Computed properties of SnSiO3 (Amm2)

SnSiO3 was modelled from SnGeO3 (Amm2; itself made from PbZrO3 by substitution) by replacing Ge by Si.

LDA: plane-wave DFT (VASP), gave the structure
G0W0@PBEsol: many-body GW (VASP), at the LDA geometry
mBJ: DFT with a model potential (VASP), at the LDA geometry
B3LYP: hybrid DFT (VASP), at the LDA geometry

Computing times, on virtual CPUs of a shared server
Method | k-points | One run
LDA (VASP) | 6×6×6 | 27 s on 1 CPU
mBJ (VASP) | 6×6×6 | 94 s on 1 CPU
B3LYP (VASP) | 4×3×3 | 89 s on 1 CPU
G0W0@PBEsol (VASP) | 3×3×3 | 7.8 min on 2 CPUs
One run is the wall time to compute the 5-atom cell from scratch, at fixed geometry with those k-points, plus any analysis of its bands, orbitals and charges, which differs between methods.

A machine-learned potential finds that this structure, once disturbed, distorts and gains at least 220 meV per atom. The G0W0@PBEsol k-mesh misses a band edge, which was reached by a step of 0.47 eV along the LDA bands.

Property | Method and value
Band gap (eV) | LDA gives 0.85, G0W0@PBEsol gives 2.26, mBJ gives 2.09, B3LYP gives 2.53
Formation energy (eV/atom) | LDA gives −1.554
Volume per atom (Å³) | LDA gives 12.71
Harmonic-mean electron mass (m_e) | LDA gives 0.463, mBJ gives 0.459
Harmonic-mean hole mass (m_e) | LDA gives 1.07, mBJ gives 1.24
Mean electronic permittivity | LDA gives 5.55
Highest TO phonon at Γ (cm⁻¹) | LDA gives 726

In LDA the gap is indirect; the valence edge is mainly O p and Si s; the conduction edge is mainly Sn s and O p. The machine-learned potential MACE-MPA-0 has no result, as its cell changes shape by over a third as it relaxes.

At 0 K, LDA finds it unstable, with imaginary vibration at the zone centre (down to 357i cm⁻¹).

Orthorhombic, Amm2 (No. 38), with a = 3.863 Å, b = 5.785 Å, c = 5.690 Å
O 4e (1/2, 0.292, 0.310), 2a (0, 0, 0.596)
Si 2a (0, 0, 0.900)
Sn 2b (1/2, 0, 0.491)

Sn has 6 O at 1.98 to 2.18 Å.